Na2ThAu2Se4 (C2/m)

This crystal was derived from K2ThAu2Te4 (C2/m) by replacing K by Rb, then replacing Te by Se, then replacing Rb by Na.

Method
The geometry is from r2SCAN (our DFT code, 500 eV cutoff) under symmetry constraints. Single-point runs followed with the hybrid HSE06 (our DFT code). Values from PBEsol (our DFT code) follow a separate relaxation.

Computing times, on virtual CPUs of a shared AMD EPYC server
Method | k-points | One run
r2SCAN (our DFT code) | 7×4×7 | 1.8 min on 1 CPU
r2SCAN (VASP) | 7×4×7 | not given
PBEsol (our DFT code) | 7×4×7 | 68 s on 1 CPU
r2SCAN+SOC (our DFT code) | 7×4×7 | 86 s on 4 CPUs
MGGAC (VASP) | 7×4×7 | not given
HSE06 (our DFT code) | 7×4×7 | 50 s on 8 CPUs
One run is the wall time to compute the 9-atom cell from scratch, at fixed geometry with those k-points, plus any analysis of its bands, orbitals and charges, which differs between methods.

Spin-orbit coupling is left out of the properties listed below, though the crystal holds Th.

Structure
The crystal is monoclinic (C2/m). Its primitive cell in JSON:
{"lattice_angstrom": [[0.0, 4.1832, 0.0], [-2.8895, 0.0, 7.1624], [7.4233, -2.0916, -0.0376]], "species": ["Na", "Na", "Se", "Se", "Se", "Se", "Au", "Au", "Th"], "fractional": [[0.1334, 0.5779, 0.2668], [0.8666, 0.4221, 0.7332], [0.2084, 0.2497, 0.4168], [0.7916, 0.7503, 0.5832], [0.482, 0.255, 0.964], [0.518, 0.745, 0.036], [0.3151, 0.968, 0.6301], [0.6849, 0.032, 0.3699], [0.0, 0.0, 0.0]]}

Stability
At 0 K, PBEsol finds no imaginary vibration at the zone centre, though the machine-learned potential PET-MAD-S 1.6 finds almost no stiffness against one strain.

Properties
Property | r2SCAN | HSE06 | PBEsol
Band gap (eV) | 0.25 | 0.68 | 0.00
Formation energy (eV/atom) | −1.112 | n/a | −0.947
Volume per atom (Å³) | 24.66 | n/a | 23.75
Bulk modulus (GPa) | n/a | n/a | 36

The r2SCAN gap is so narrow that the bands may be crossed or inverted.